Crystal record: Ta2RuN3 (P-62m)

This crystal was derived from Ta2NbN3 (P-62m; itself made from TaN by substitution) by replacing Nb by Ru.

VASP relaxed the cell in PBE, with PBE PAW potentials (N, Ru_pv, Ta_pv), a 520 eV cutoff, Gaussian smearing of 0.1 eV. A copy was also relaxed with the machine-learned potential MACE-MPA-0.

Computing times, on virtual CPUs of a shared server
Method | k-points | One run
PBE (VASP) | 8×8×12 | 72 s on 1 CPU
r2SCAN (VASP) | 8×8×12 | 2.3 min on 2 CPUs
MACE-MPA-0 | n/a | under 1 s on 1 CPU
One run is the wall time to compute the 6-atom cell from scratch, at fixed geometry with those k-points, plus any analysis of its bands, orbitals and charges, which differs between methods.

The plasma energy is the unscreened one, from the bands' slopes on the Fermi surface, which was sampled on a fine grid of its own, and not on the k-mesh. It is not the plasmon's energy, which is shifted by transitions between bands. Among metals that have been measured, Drude fits to optical data mostly come within 10% of such values for simple and noble metals. They are up to about 40% lower for transition metals and their compounds, and lower still for strongly correlated ones. The mean over directions is a root mean square, and can be far from the value in any one direction: here the values in the basal plane and along c differ by a factor of up to 1.6. Spin-orbit coupling can matter with Ta: in tests on metals with 5d elements, it lowered the plasma energy by 5% typically and 17% at most. The product ρλ of resistivity and mean free path follows from the Fermi surface alone, which was sampled on a fine grid of its own, and not on the k-mesh. It assumes one mean free path λ for all electrons, and gives neither ρ nor λ by itself. The smaller it is, the less resistivity a thin film's or wire's surfaces add. As a guide to real films it is rough: among metals that have been measured, fits to resistivity against thickness match it for some, and are larger for most, at times tenfold. The mean over directions is a harmonic one, and can be far from the value in any one direction: here the values in the basal plane and along c differ by a factor of up to 2.0. Spin-orbit coupling can matter with Ta: in tests on W and Pt, it raised ρλ by 10 to 25%.

Property | PBE | MACE-MPA-0
Formation energy (eV/atom) | −0.718 | −0.719
Volume per atom (Å³) | 11.21 | 11.06
Drude plasma energy (mean over directions), in eV | 3.92 | n/a
Resistivity times mean free path, ρλ (mean over directions), in 10⁻¹⁶ Ω m² | 14.9 | n/a

It has no band gap in PBE, and the states at the Fermi level are mainly Ru d.

At 0 K, MACE-MPA-0 finds it unstable, with imaginary vibration at the zone centre (down to 43i cm⁻¹).

The crystal is hexagonal (P-62m). Its primitive cell in JSON:
{"lattice_angstrom": [[5.1738, 0.0, 0.0], [-2.5869, 4.4806, 0.0], [0.0, 0.0, 2.9004]], "species": ["N", "N", "N", "Ru", "Ta", "Ta"], "fractional": [[0.3933, 0.0, 0.0], [0.6067, 0.6067, 0.0], [0.0, 0.3933, 0.0], [0.0, 0.0, 0.0], [0.3333, 0.6667, 0.5], [0.6667, 0.3333, 0.5]]}